GaB5N5P (P3m1)

GaB5N5P was derived from AlB5N5P (P3m1; itself made from BN by substitution) by replacing Al by Ga.

Method
VASP relaxed the cell in r2SCAN+D3(BJ), with PBE PAW potentials (B, N, P, Ga_d), a 520 eV cutoff, Gaussian smearing of 0.1 eV. A copy was also relaxed with PBE+D3(BJ) (VASP).

Computing times, on virtual CPUs of a shared server
Method | k-points | One run
r2SCAN+D3(BJ) (VASP) | 15×15×2 | 3.5 min on 2 CPUs
PBE+D3(BJ) (VASP) | 15×15×2 | 2.6 min on 1 CPU
r2SCAN (VASP) | 15×15×2 | 25 min on 2 CPUs
One run is the wall time to compute the 12-atom cell from scratch, at fixed geometry with those k-points, plus any analysis of its bands, orbitals and charges, which differs between methods.

A machine-learned potential finds that this structure, once disturbed, distorts and gains at least 336 meV per atom. The density of states is a broadened average over interpolated bands, and can be 20% or more from the value at the Fermi level itself. The formation energy's elemental references include orthorhombic P.

Structure
The crystal is trigonal (P3m1). Its primitive cell in POSCAR format:
GaB5N5P
1.0
2.6026 0 0
-1.3013 2.2539 0
0 0 18.9552
B N Ga P
5 5 1 1
Direct
0.3333 0.6667 0.1012
0 0 0.3442
0.3333 0.6667 0.516
0 0 0.6883
0.3333 0.6667 0.8562
0.3333 0.6667 0.9403
0.3333 0.6667 0.3439
0.6667 0.3333 0.5155
0.3333 0.6667 0.6875
0.6667 0.3333 0.8394
0 0 0.0008
0.6667 0.3333 0.1667

Properties
Method | Formation energy (eV/atom) | Volume per atom (Å³) | Density of states within 0.4 eV of E_F (states/eV per atom)
r2SCAN+D3(BJ) | −0.406 | 9.27 | 0.25
PBE+D3(BJ) | −0.356 | 9.27 | 0.26

It has no band gap in r2SCAN+D3(BJ), and the states at the Fermi level are mainly N p. The tight-binding model GFN1-xTB has no result, as it relaxes the crystal to another structure.